Relaxed structures: Na2Li2RuO4

In Na2Li2RuO4, one Li atom in 6 was replaced by Ni, Hg or Pb. All runs used one cell of 27 atoms, in which the atoms and the lattice relaxed.

Na2Li2RuO4 (C2/m), spin-polarized, not the ground state, relaxed in HSE06:
{"group": "C2/m", "cell": {"a": 10.684, "b": 3.16, "c": 7.529, "beta": 128.31}, "sites": [["Li", "4i", 0.1545, 0.5, 0.3749], ["Na", "4i", 0.174, 0, 0.7913], ["O", "4i", 0.0601, 0.5, 0.8893], ["O", "4i", 0.2109, 0, 0.2964], ["Ru", "2a", 0, 0, 0]]}

Na2Li2RuO4 (C2/m), spin-polarized, not the ground state, relaxed in HISS:
{"group": "C2/m", "cell": {"a": 10.661, "b": 3.14, "c": 7.509, "beta": 128.27}, "sites": [["Li", "4i", 0.1549, 0.5, 0.3768], ["Na", "4i", 0.174, 0, 0.7908], ["O", "4i", 0.0599, 0.5, 0.8895], ["O", "4i", 0.2101, 0, 0.2953], ["Ru", "2a", 0, 0, 0]]}

Ni substituting for Li in Na2Li2RuO4 (C2/m), 1 in 6, spin-polarized, not the ground state, relaxed in r2SCAN:
27
Lattice="5.3087 -4.7762 0.0335 5.3087 4.7762 0.0335 -4.5814 0 5.9552" pbc="T T T"
Ru 5.308 -1.603 0.053
Ru 5.308 1.603 0.053
O 4.128 -3.191 0.685
O 4.141 0 0.69
O 4.128 3.191 0.685
Na 2.491 -1.595 1.257
Na 7.797 0 1.319
Na 2.491 1.595 1.257
O 6.172 -1.601 1.838
O 0.851 0 1.795
O 6.172 1.601 1.838
Li 5.176 -3.154 2.253
Li 5.203 0 2.274
Li 5.176 3.154 2.253
Li 0.838 -3.184 3.739
Ni 0.971 0 3.697
Li 0.838 3.184 3.739
O -0.14 -1.579 4.181
O 5.161 0 4.235
O -0.14 1.579 4.181
Na -1.777 0 4.742
Na 3.546 -1.604 4.769
Na 3.546 1.604 4.769
O 1.887 -3.187 5.332
O 1.887 3.187 5.332
O 1.917 0 5.389
Ru 6.012 0 6.003

Ni substituting for Li in Na2Li2RuO4 (C2/m), 1 in 6, spin-polarized, not the ground state, relaxed in HSE06:
27
Lattice="5.3378 -4.7526 0.0205 5.3378 4.7526 0.0205 -4.6212 0 5.9874" pbc="T T T"
Ru 5.349 -1.592 0.053
Ru 5.349 1.592 0.053
O 4.168 -3.192 0.672
O 4.188 0 0.685
O 4.168 3.192 0.672
Na 2.51 -1.597 1.237
Na 2.51 1.597 1.237
Na 7.826 0 1.304
O 6.214 -1.596 1.839
O 0.875 0 1.777
O 6.214 1.596 1.839
Li 5.206 -3.126 2.229
Li 5.206 3.126 2.229
Li 5.256 0 2.262
Ni 0.895 0 3.704
Li 0.816 -3.158 3.754
Li 0.816 3.158 3.754
O -0.161 -1.558 4.19
O -0.161 1.558 4.19
O 5.178 0 4.262
Na 3.563 -1.615 4.796
Na -1.806 0 4.779
Na 3.563 1.615 4.796
O 1.864 -3.176 5.351
O 1.888 0 5.395
O 1.864 3.176 5.351
Ru 6.023 0 5.999

Hg substituting for Li in Na2Li2RuO4 (C2/m), 1 in 6, spin-polarized, not the ground state, relaxed in PBEsol:
27
Lattice="5.4115 -4.6813 0.195 5.4115 4.6813 0.195 -4.4903 0 6.0925" pbc="T T T"
Ru 5.364 -1.589 0.235
Ru 5.364 1.589 0.235
O 4.146 -3.157 0.828
O 4.236 0 0.795
O 4.146 3.157 0.828
Na 2.457 -1.593 1.267
Na 2.457 1.593 1.267
O 0.673 0 1.668
Na 7.847 0 1.679
O 6.16 -1.606 2.068
O 6.16 1.606 2.068
Li 5.259 -3.165 2.578
Li 5.147 0 2.578
Li 5.259 3.165 2.578
Hg 2.168 0 3.564
Li 1.014 -3.09 3.925
Li 1.014 3.09 3.925
O 0.086 -1.569 4.543
O 0.086 1.569 4.543
O 5.489 0 4.614
Na -1.521 0 4.918
Na 3.845 -1.576 5.166
Na 3.845 1.576 5.166
O 2.082 -3.137 5.623
O 2.082 3.137 5.623
O 2.02 0 5.969
Ru 6.264 0 6.411

Hg substituting for Li in Na2Li2RuO4 (C2/m), 1 in 6, spin-polarized, not the ground state, relaxed in HISS (doubtful):
27
Lattice="5.3771 -4.7163 0.1594 5.3771 4.7163 0.1594 -4.4989 0 6.0152" pbc="T T T"
Ru 5.341 -1.58 0.205
Ru 5.341 1.58 0.205
O 4.171 -3.143 0.788
O 4.183 0 0.802
O 4.171 3.143 0.788
Na 2.467 -1.605 1.234
Na 2.467 1.605 1.234
Na 7.855 0 1.575
O 0.667 0 1.71
O 6.156 -1.595 1.987
O 6.156 1.595 1.987
Li 5.208 -3.145 2.469
Li 5.185 0 2.499
Li 5.208 3.145 2.469
Hg 1.834 0 3.565
Li 0.95 -3.125 3.857
Li 0.95 3.125 3.857
O 0.054 -1.571 4.443
O 0.054 1.571 4.443
O 5.393 0 4.522
Na -1.568 0 4.85
Na 3.78 -1.602 5.049
Na 3.78 1.602 5.049
O 2.006 -3.149 5.526
O 2.006 3.149 5.526
O 2.06 0 5.761
Ru 6.201 0 6.264

Pb substituting for Li in Na2Li2RuO4 (C2/m), 1 in 6, spin-polarized, not the ground state, relaxed in r2SCAN:
27
Lattice="5.3181 -4.7562 0.2319 5.3181 4.7562 0.2319 -4.3677 0 6.1202" pbc="T T T"
Ru 5.329 -1.585 0.343
Ru 5.329 1.585 0.343
O 4.096 -3.181 0.847
O 4.096 3.181 0.847
O 4.14 0 0.927
Na 2.44 -1.612 1.27
Na 2.44 1.612 1.27
O 0.701 0 1.706
Na 7.787 0 1.739
O 6.107 -1.627 2.184
O 6.107 1.627 2.184
Li 5.113 -3.166 2.498
Li 5.113 3.166 2.498
Li 5.166 0 2.635
Pb 1.657 0 3.788
Li 1.007 -3.157 3.972
Li 1.007 3.157 3.972
O 0.185 -1.493 4.459
O 0.185 1.493 4.459
O 5.378 0 4.688
Na -1.496 0 5.026
Na 3.84 -1.646 5.272
Na 3.84 1.646 5.272
O 2.091 -3.171 5.675
O 2.091 3.171 5.675
O 2.186 0 6.025
Ru 6.19 0 6.485

Pb substituting for Li in Na2Li2RuO4 (C2/m), 1 in 6, spin-polarized, not the ground state, relaxed in PBEsol:
27
Lattice="5.3171 -4.749 0.2248 5.3171 4.749 0.2248 -4.3753 0 6.1246" pbc="T T T"
Ru 5.326 -1.591 0.334
Ru 5.326 1.591 0.334
O 4.111 -3.178 0.832
O 4.111 3.178 0.832
O 4.158 0 0.908
Na 2.442 -1.609 1.273
Na 2.442 1.609 1.273
O 0.709 0 1.71
Na 7.79 0 1.734
O 6.106 -1.624 2.172
O 6.106 1.624 2.172
Li 5.118 -3.164 2.478
Li 5.118 3.164 2.478
Li 5.163 0 2.621
Pb 1.642 0 3.789
Li 1.002 -3.155 3.971
Li 1.002 3.155 3.971
O 0.174 -1.498 4.479
O 0.174 1.498 4.479
O 5.367 0 4.66
Na -1.508 0 5.025
Na 3.83 -1.639 5.258
Na 3.83 1.639 5.258
O 2.067 -3.165 5.683
O 2.067 3.165 5.683
O 2.153 0 6.039
Ru 6.174 0 6.466

Pb substituting for Li in Na2Li2RuO4 (C2/m), 1 in 6, spin-polarized, not the ground state, relaxed in HSE06:
27
Lattice="5.3517 -4.7355 0.2202 5.3517 4.7355 0.2202 -4.4092 0 6.1291" pbc="T T T"
Ru 5.363 -1.572 0.331
Ru 5.363 1.572 0.331
O 4.133 -3.169 0.83
O 4.133 3.169 0.83
O 4.184 0 0.917
Na 2.458 -1.609 1.269
Na 2.458 1.609 1.269
O 0.702 0 1.692
Na 7.831 0 1.713
O 6.145 -1.621 2.162
O 6.145 1.621 2.162
Li 5.154 -3.149 2.456
Li 5.154 3.149 2.456
Li 5.218 0 2.611
Pb 1.624 0 3.795
Li 0.987 -3.14 3.981
Li 0.987 3.14 3.981
O 0.176 -1.484 4.472
O 0.176 1.484 4.472
O 5.406 0 4.7
Na -1.519 0 5.034
Na 3.853 -1.641 5.264
Na 3.853 1.641 5.264
O 2.078 -3.159 5.679
O 2.078 3.159 5.679
O 2.167 0 6.018
Ru 6.22 0 6.474

Pb substituting for Li in Na2Li2RuO4 (C2/m), 1 in 6, spin-polarized, not the ground state, relaxed in HISS:
27
Lattice="5.3381 -4.7085 0.225 5.3381 4.7085 0.225 -4.3911 0 6.0992" pbc="T T T"
Ru 5.351 -1.562 0.332
Ru 5.351 1.562 0.332
O 4.122 -3.155 0.832
O 4.122 3.155 0.832
O 4.173 0 0.911
Na 2.454 -1.602 1.267
Na 2.454 1.602 1.267
O 0.693 0 1.693
Na 7.803 0 1.713
O 6.125 -1.613 2.158
O 6.125 1.613 2.158
Li 5.132 -3.128 2.47
Li 5.132 3.128 2.47
Li 5.198 0 2.622
Pb 1.628 0 3.769
Li 0.994 -3.125 3.948
Li 0.994 3.125 3.948
O 0.195 -1.47 4.451
O 0.195 1.47 4.451
O 5.405 0 4.696
Na -1.508 0 5.01
Na 3.852 -1.632 5.243
Na 3.852 1.632 5.243
O 2.082 -3.143 5.662
O 2.082 3.143 5.662
O 2.164 0 5.989
Ru 6.212 0 6.461
